Crystal record: TiMnRhSn (F-43m)

TiMnRhSn was built from TiMnRhGe (F-43m) by replacing Ge by Sn.

Structure relaxed by r2SCAN in our DFT code. Also run on that structure: RPA@r2SCAN (VASP). Relaxed separately: the hybrid HSE06 (our DFT code) and PBEsol (our DFT code).

Computing times, on virtual CPUs of a shared AMD EPYC server
Method | k-points | One run
r2SCAN (our DFT code) | 12×12×12 | 35 s on 1 CPU
r2SCAN (VASP) | 12×12×12 | not given
PBEsol (our DFT code) | 12×12×12 | 27 s on 1 CPU
SCAN (VASP) | 12×12×12 | not given
HSE06 (our DFT code) | 11×11×11 | 30 s on 8 CPUs
HISS (our DFT code) | 11×11×11 | 34 s on 8 CPUs
RPA@r2SCAN (VASP) | n/a | not given
One run is the wall time to compute the 4-atom cell from scratch, at fixed geometry with those k-points, plus any analysis of its bands, orbitals and charges, which differs between methods. The RPA's time for a cell covers about twenty starts of its program, on the primitive cell and several k-meshes, which count as one run.

The properties listed below are for a state with no moment on Mn. The formation energy's elemental references include antiferromagnetic fcc Mn. The RPA's numerical error is about 5 meV per atom in a crystal with a clear gap and 15 in one without, or at times three times that, so it doesn't resolve smaller differences. Its formation energies count from magnetic elements whose own energies can be 0.1 to 0.2 eV per atom off.

{"space_group": "F-43m (No. 216)", "abc_angstrom": [6.173, 6.173, 6.173], "angles": [90, 90, 90], "sites": [["Ti", "4a", 0, 0, 0], ["Mn", "4c", 0.25, 0.25, 0.25], ["Sn", "4b", 0, 0, 0.5], ["Rh", "4d", 0.25, 0.25, 0.75]]}

Property | Method and value
Band gap (eV) | r2SCAN gives 0.19, HSE06 gives 0.77, PBEsol gives 0.03
Formation energy (eV/atom) | r2SCAN gives −0.415, HSE06 gives −0.305, PBEsol gives −0.484, RPA@r2SCAN gives −0.525
Volume per atom (Å³) | r2SCAN gives 14.70, HSE06 gives 14.60, PBEsol gives 14.44
Bulk modulus (GPa) | HSE06 gives 202, PBEsol gives 204
Harmonic-mean electron mass (m_e) | HSE06 gives 1.853
Harmonic-mean hole mass (m_e) | HSE06 gives 0.40
Shear modulus (GPa) | HSE06 gives 122, PBEsol gives 97

The machine-learned potential MACE-MPA-0 disagrees on the shear modulus, giving 51 GPa.

At 0 K, r2SCAN finds no imaginary vibration at the zone centre.